Relaxed structures: TaRuCu

In TaRuCu, every Ta atom was replaced by Ti, Nb or Mo. Each began in the structure of TaRuCu, and the atoms and the lattice relaxed within its symmetry.

TaRuCu (I4mm), relaxed in optB88-vdW (VASP):
{"group": "I4mm", "cell": {"a": 3.267, "c": 8.314}, "sites": [["Cu", "2a", 0, 0, 0.3305], ["Ru", "2a", 0, 0, 0.6596], ["Ta", "2a", 0, 0, 0.0004]]}

TaRuCu (I4mm), relaxed in r2SCAN-L (VASP):
{"group": "I4mm", "cell": {"a": 3.255, "c": 8.328}, "sites": [["Cu", "2a", 0, 0, 0.3305], ["Ru", "2a", 0, 0, 0.6606], ["Ta", "2a", 0, 0, 0.9995]]}

TaRuCu (I4mm), relaxed in r2SCAN+SOC (our DFT code):
{"group": "I4mm", "cell": {"a": 3.235, "c": 8.293}, "sites": [["Cu", "2a", 0, 0, 0.3305], ["Ru", "2a", 0, 0, 0.6606], ["Ta", "2a", 0, 0, 0.9994]]}

TiRuCu (I4mm), relaxed in optB88-vdW (VASP):
{"group": "I4mm", "cell": {"a": 3.145, "c": 8.498}, "sites": [["Cu", "2a", 0, 0, 0.3308], ["Ru", "2a", 0, 0, 0.6562], ["Ti", "2a", 0, 0, 0.0035]]}

TiRuCu (I4mm), relaxed in r2SCAN-L (VASP):
{"group": "I4mm", "cell": {"a": 3.136, "c": 8.519}, "sites": [["Cu", "2a", 0, 0, 0.3306], ["Ru", "2a", 0, 0, 0.657], ["Ti", "2a", 0, 0, 0.0029]]}

TiRuCu (I4mm), relaxed in r2SCAN+SOC (our DFT code):
{"group": "I4mm", "cell": {"a": 3.118, "c": 8.491}, "sites": [["Cu", "2a", 0, 0, 0.3305], ["Ru", "2a", 0, 0, 0.6571], ["Ti", "2a", 0, 0, 0.003]]}

NbRuCu (I4mm), relaxed in optB88-vdW (VASP):
{"group": "I4mm", "cell": {"a": 3.279, "c": 8.31}, "sites": [["Cu", "2a", 0, 0, 0.3297], ["Nb", "2a", 0, 0, 0.0002], ["Ru", "2a", 0, 0, 0.6606]]}

NbRuCu (I4mm), relaxed in r2SCAN-L (VASP):
{"group": "I4mm", "cell": {"a": 3.264, "c": 8.309}, "sites": [["Cu", "2a", 0, 0, 0.3298], ["Nb", "2a", 0, 0, 0.9996], ["Ru", "2a", 0, 0, 0.6611]]}

MoRuCu (I4mm), relaxed in optB88-vdW (VASP):
{"group": "I4mm", "cell": {"a": 3.159, "c": 8.383}, "sites": [["Cu", "2a", 0, 0, 0.3293], ["Mo", "2a", 0, 0, 0.999], ["Ru", "2a", 0, 0, 0.6621]]}

MoRuCu (I4mm), relaxed in r2SCAN-L (VASP):
{"group": "I4mm", "cell": {"a": 3.153, "c": 8.383}, "sites": [["Cu", "2a", 0, 0, 0.3293], ["Mo", "2a", 0, 0, 0.9984], ["Ru", "2a", 0, 0, 0.6628]]}

MoRuCu (I4mm), relaxed in r2SCAN+SOC (our DFT code):
{"group": "I4mm", "cell": {"a": 3.133, "c": 8.347}, "sites": [["Cu", "2a", 0, 0, 0.3293], ["Mo", "2a", 0, 0, 0.9985], ["Ru", "2a", 0, 0, 0.6627]]}

MoRuCu (I4mm), held on the lattice of TaRuCu, relaxed in r2SCAN (our DFT code):
{"group": "I4mm", "cell": {"a": 3.235, "c": 8.296}, "sites": [["Cu", "2a", 0, 0, 0.3299], ["Mo", "2a", 0, 0, 0.0006], ["Ru", "2a", 0, 0, 0.66]]}

MoRuCu (I4mm), held on the lattice of TaRuCu, relaxed in PBEsol (our DFT code):
{"group": "I4mm", "cell": {"a": 3.223, "c": 8.247}, "sites": [["Cu", "2a", 0, 0, 0.3296], ["Mo", "2a", 0, 0, 0.9999], ["Ru", "2a", 0, 0, 0.6609]]}

MoRuCu (I4mm), held on the lattice of TaRuCu, relaxed in optB88-vdW (VASP):
{"group": "I4mm", "cell": {"a": 3.267, "c": 8.314}, "sites": [["Cu", "2a", 0, 0, 0.33], ["Mo", "2a", 0, 0, 0.0015], ["Ru", "2a", 0, 0, 0.659]]}

MoRuCu (I4mm), held on the lattice of TaRuCu, relaxed in r2SCAN-L (VASP):
{"group": "I4mm", "cell": {"a": 3.255, "c": 8.329}, "sites": [["Cu", "2a", 0, 0, 0.3299], ["Mo", "2a", 0, 0, 0.0003], ["Ru", "2a", 0, 0, 0.6603]]}

MoRuCu (I4mm), held on the lattice of TaRuCu, relaxed in r2SCAN+SOC (our DFT code):
{"group": "I4mm", "cell": {"a": 3.235, "c": 8.293}, "sites": [["Cu", "2a", 0, 0, 0.3299], ["Mo", "2a", 0, 0, 0.0008], ["Ru", "2a", 0, 0, 0.6598]]}
